Relaxed structures: FeCo2InN

In FeCo2InN, one Co atom in 12 was replaced by Al or Cr. All runs used one cell of 30 atoms, in which the atoms and the lattice relaxed.

FeCo2InN (P2/m), spin-polarized, relaxed in r2SCAN:
{"group": "P2/m", "cell": {"a": 3.813, "b": 3.87, "c": 3.87, "beta": 90.02}, "sites": [["Co", "1e", 0.5, 0.5, 0], ["Co", "1g", 0.5, 0, 0.5], ["Fe", "1a", 0, 0, 0], ["In", "1f", 0, 0.5, 0.5], ["N", "1d", 0.5, 0, 0]]}

FeCo2InN (started in P2/m), spin-polarized, relaxed in PBEsol:
{"group": "P4/mmm", "cell": {"a": 3.796, "c": 3.808}, "sites": [["Co", "2e", 0, 0.5, 0.5], ["Fe", "1a", 0, 0, 0], ["In", "1c", 0.5, 0.5, 0], ["N", "1b", 0, 0, 0.5]]}

Al substituting for Co in FeCo2InN (P2/m), 1 in 12, spin-polarized, relaxed in r2SCAN:
{"group": "C2/m", "cell": {"a": 10.953, "b": 7.697, "c": 8.644, "beta": 108.18}, "sites": [["Al", "2b", 0, 0.5, 0], ["Co", "2a", 0, 0, 0], ["Co", "4h", 0, 0.2474, 0.5], ["Co", "4i", 0.1605, 0, 0.6743], ["Co", "4i", 0.1631, 0.5, 0.6736], ["Co", "8j", 0.169, 0.2543, 0.1657], ["Fe", "4f", 0.25, 0.25, 0.5], ["Fe", "8j", 0.0812, 0.25, 0.8293], ["In", "4i", 0.089, 0, 0.3365], ["In", "4i", 0.0896, 0.5, 0.3457], ["In", "4i", 0.2432, 0, 0.0012], ["N", "4g", 0, 0.2476, 0], ["N", "8j", 0.1661, 0.2485, 0.6653]]}

Al substituting for Co in FeCo2InN (P2/m), 1 in 12, spin-polarized, relaxed in PBEsol:
{"group": "C2/m", "cell": {"a": 10.788, "b": 7.608, "c": 8.531, "beta": 108.37}, "sites": [["Al", "2b", 0, 0.5, 0], ["Co", "2a", 0, 0, 0], ["Co", "4h", 0, 0.2463, 0.5], ["Co", "4i", 0.1608, 0.5, 0.6612], ["Co", "4i", 0.1625, 0, 0.6649], ["Co", "8j", 0.1678, 0.2655, 0.1668], ["Fe", "4f", 0.25, 0.25, 0.5], ["Fe", "8j", 0.0836, 0.2519, 0.8328], ["In", "4i", 0.0856, 0.5, 0.3422], ["In", "4i", 0.0861, 0, 0.3312], ["In", "4i", 0.2427, 0, 0.005], ["N", "4g", 0, 0.2426, 0], ["N", "8j", 0.1675, 0.2502, 0.6678]]}

Cr substituting for Co in FeCo2InN (P2/m), 1 in 12, spin-polarized, relaxed in r2SCAN:
{"group": "C2/m", "cell": {"a": 10.883, "b": 7.798, "c": 8.571, "beta": 107.57}, "sites": [["Co", "2a", 0, 0, 0], ["Co", "4h", 0, 0.2485, 0.5], ["Co", "4i", 0.1658, 0.5, 0.6643], ["Co", "4i", 0.1669, 0, 0.6665], ["Co", "8j", 0.1675, 0.2477, 0.1684], ["Cr", "2b", 0, 0.5, 0], ["Fe", "4f", 0.25, 0.25, 0.5], ["Fe", "8j", 0.083, 0.2442, 0.8331], ["In", "4i", 0.0832, 0.5, 0.3372], ["In", "4i", 0.0844, 0, 0.3352], ["In", "4i", 0.249, 0, 0.0022], ["N", "4g", 0, 0.2437, 0], ["N", "8j", 0.1663, 0.2492, 0.6663]]}

Cr substituting for Co in FeCo2InN (P2/m), 1 in 12, spin-polarized, relaxed in PBEsol:
{"group": "C2/m", "cell": {"a": 10.78, "b": 7.558, "c": 8.523, "beta": 108.36}, "sites": [["Co", "2a", 0, 0, 0], ["Co", "4h", 0, 0.2469, 0.5], ["Co", "4i", 0.1651, 0, 0.668], ["Co", "4i", 0.1661, 0.5, 0.6659], ["Co", "8j", 0.1677, 0.2577, 0.1679], ["Cr", "2b", 0, 0.5, 0], ["Fe", "4f", 0.25, 0.25, 0.5], ["Fe", "8j", 0.0834, 0.2555, 0.8324], ["In", "4i", 0.0838, 0, 0.331], ["In", "4i", 0.0845, 0.5, 0.3383], ["In", "4i", 0.2453, 0, 0.0011], ["N", "4g", 0, 0.2494, 0], ["N", "8j", 0.1667, 0.25, 0.6674]]}
